Relaxed structures: WPt5

One point defect at a time was put into WPt5: W vacancy; Pt vacancy (next to 9 Pt and 3 W); Pt vacancy (next to 10 Pt and 2 W). The perfect cell has 24 atoms. Its lattice was held, and the atoms relaxed.

WPt5 (R32), relaxed in r2SCAN (our DFT code):
{"group": "R32", "cell": {"a": 4.815, "c": 13.663}, "sites": [["Pt", "6c", 0, 0, 0.3328], ["Pt", "9e", 0, 0.6687, 0.5], ["W", "3a", 0, 0, 0]]}

WPt5 (R32), relaxed in SOGGA (VASP):
{"group": "R32", "cell": {"a": 4.776, "c": 13.543}, "sites": [["Pt", "6c", 0, 0, 0.3328], ["Pt", "9e", 0, 0.6689, 0.5], ["W", "3a", 0, 0, 0]]}

A neutral W vacancy in WPt5 (R32), 24-atom cell, relaxed in r2SCAN (our DFT code):
{"group": "R32", "cell": {"a": 9.63, "c": 13.663}, "sites": [["Pt", "6c", 0, 0, 0.3331], ["Pt", "9e", 0, 0.1659, 0.5], ["Pt", "9e", 0, 0.6618, 0.5], ["Pt", "18f", 0.0024, 0.501, 0.3325], ["Pt", "18f", 0.004, 0.1684, 0.1668], ["W", "9d", 0, 0.4976, 0]]}

A neutral W vacancy in WPt5 (R32), 24-atom cell, relaxed in PBEsol (our DFT code):
{"group": "R32", "cell": {"a": 9.586, "c": 13.591}, "sites": [["Pt", "6c", 0, 0, 0.3329], ["Pt", "9e", 0, 0.166, 0.5], ["Pt", "9e", 0, 0.6625, 0.5], ["Pt", "18f", 0.002, 0.5008, 0.3327], ["Pt", "18f", 0.0032, 0.1677, 0.1663], ["W", "9d", 0, 0.4979, 0]]}

A neutral W vacancy in WPt5 (R32), 24-atom cell, relaxed in SOGGA (VASP):
{"group": "R32", "cell": {"a": 9.552, "c": 13.543}, "sites": [["Pt", "6c", 0, 0, 0.3328], ["Pt", "9e", 0, 0.1659, 0.5], ["Pt", "9e", 0, 0.6626, 0.5], ["Pt", "18f", 0.0018, 0.5007, 0.3327], ["Pt", "18f", 0.0028, 0.1675, 0.1661], ["W", "9d", 0, 0.498, 0]]}

A neutral Pt vacancy (next to 9 Pt and 3 W) in WPt5 (R32), 24-atom cell, relaxed in r2SCAN (our DFT code):
{"group": "R3", "cell": {"a": 9.63, "c": 13.663}, "sites": [["Pt", "3a", 0, 0, 0.3356], ["Pt", "9b", 0.0002, 0.668, 0.8329], ["Pt", "9b", 0.0033, 0.4996, 0.6663], ["Pt", "9b", 0.0145, 0.5101, 0.3329], ["Pt", "9b", 0.1642, 0.0041, 0.5072], ["Pt", "9b", 0.1666, 0.4975, 0.8316], ["Pt", "9b", 0.1686, 0.004, 0.8288], ["W", "3a", 0, 0, 0.9973], ["W", "9b", 0.0048, 0.5021, 0.0004]]}

A neutral Pt vacancy (next to 9 Pt and 3 W) in WPt5 (R32), 24-atom cell, relaxed in PBEsol (our DFT code):
{"group": "R3", "cell": {"a": 9.586, "c": 13.591}, "sites": [["Pt", "3a", 0, 0, 0.3353], ["Pt", "9b", 0.0002, 0.6677, 0.833], ["Pt", "9b", 0.003, 0.4999, 0.6663], ["Pt", "9b", 0.0134, 0.5088, 0.3331], ["Pt", "9b", 0.1639, 0.0031, 0.5063], ["Pt", "9b", 0.1665, 0.4976, 0.8318], ["Pt", "9b", 0.1682, 0.0036, 0.8292], ["W", "3a", 0, 0, 0.9974], ["W", "9b", 0.004, 0.5017, 0.0004]]}

A neutral Pt vacancy (next to 9 Pt and 3 W) in WPt5 (R32), 24-atom cell, relaxed in SOGGA (VASP):
{"group": "R3", "cell": {"a": 9.552, "c": 13.543}, "sites": [["Pt", "3a", 0, 0, 0.3351], ["Pt", "9b", 0.0004, 0.6678, 0.8331], ["Pt", "9b", 0.0027, 0.5, 0.6665], ["Pt", "9b", 0.0126, 0.5082, 0.3329], ["Pt", "9b", 0.1637, 0.0027, 0.506], ["Pt", "9b", 0.1665, 0.4975, 0.8319], ["Pt", "9b", 0.1681, 0.0032, 0.8293], ["W", "3a", 0, 0, 0.9975], ["W", "9b", 0.0036, 0.5015, 0.0004]]}

A neutral Pt vacancy (next to 10 Pt and 2 W) in WPt5 (R32), 24-atom cell, relaxed in r2SCAN (our DFT code):
23
Lattice="0 5.5602 4.5544 -4.8152 -2.7801 4.5544 4.8152 -2.7801 4.5544" pbc="T T T"
Pt -1.59 -0.032 2.28
W -4.806 -2.78 4.554
W -0.018 -2.78 4.554
Pt -2.405 -1.375 4.607
Pt 2.391 -1.385 4.57
Pt -0.055 0.002 4.586
W 2.419 1.407 4.588
Pt 0 2.782 4.562
Pt 0.826 -4.168 6.837
Pt -1.617 -2.714 6.846
Pt 0.746 -1.351 6.829
Pt 3.229 0 6.832
Pt -3.933 1.331 6.788
Pt 0.746 1.351 6.834
Pt -1.617 2.714 6.817
Pt 0.826 4.168 6.826
Pt -3.933 -1.331 6.875
Pt 0 -2.782 9.101
W 2.419 -1.407 9.075
Pt -0.055 -0.002 9.078
Pt -2.405 1.375 9.056
Pt 2.391 1.385 9.093
Pt -1.59 0.032 11.383

A neutral Pt vacancy (next to 10 Pt and 2 W) in WPt5 (R32), 24-atom cell, relaxed in PBEsol (our DFT code):
23
Lattice="0 5.5347 4.5305 -4.7932 -2.7674 4.5305 4.7932 -2.7674 4.5305" pbc="T T T"
Pt -1.587 -0.029 2.27
W -4.784 -2.767 4.53
W -0.015 -2.767 4.53
Pt 2.385 -1.38 4.544
W -2.386 1.366 4.505
Pt 0.001 2.766 4.537
Pt -2.392 -1.368 4.577
Pt -0.048 0.001 4.561
Pt 0.82 -4.15 6.801
Pt -1.609 -2.705 6.807
Pt -3.927 -1.332 6.83
Pt 0.746 -1.347 6.792
Pt 3.211 0 6.796
Pt -3.927 1.332 6.761
Pt 0.746 1.347 6.799
Pt -1.609 2.705 6.784
Pt 0.82 4.15 6.79
Pt -0.048 -0.001 9.031
Pt -2.392 1.368 9.014
Pt 2.385 1.38 9.047
Pt 0.001 -2.766 9.054
W -2.386 -1.366 9.086
Pt -1.587 0.029 11.321

A neutral Pt vacancy (next to 10 Pt and 2 W) in WPt5 (R32), 24-atom cell, relaxed in SOGGA (VASP):
23
Lattice="0 5.5148 4.5143 -4.776 -2.7574 4.5143 4.776 -2.7574 4.5143" pbc="T T T"
Pt -1.583 -0.029 2.263
W -4.766 -2.757 4.514
W -0.014 -2.757 4.514
Pt 2.378 -1.375 4.53
Pt -0.044 0.001 4.542
W -2.378 1.361 4.493
Pt 0.001 2.755 4.521
Pt -2.383 -1.364 4.56
Pt -3.918 1.328 6.741
Pt 0.818 -4.135 6.777
Pt -1.604 -2.699 6.781
Pt -3.918 -1.328 6.802
Pt 0.743 -1.342 6.769
Pt 3.199 0 6.772
Pt 0.743 1.342 6.774
Pt -1.604 2.699 6.762
Pt 0.818 4.135 6.766
Pt 0.001 -2.755 9.022
W -2.378 -1.361 9.05
Pt -0.044 -0.001 9.001
Pt -2.383 1.364 8.983
Pt 2.378 1.375 9.013
Pt -1.583 0.029 11.28
